Relaxed structures: TiW5

In TiW5, every Ti atom was replaced by Mo or Ta. Each began in the structure of TiW5, and the atoms and the lattice relaxed within its symmetry.

MoW5 (Cmmm), relaxed in PBE (GPAW):
{"group": "Cmmm", "cell": {"a": 3.178, "b": 13.486, "c": 4.495}, "sites": [["Mo", "2c", 0, 0.5, 0.5], ["W", "2a", 0, 0, 0], ["W", "4i", 0, 0.3335, 0], ["W", "4j", 0, 0.1666, 0.5]]}
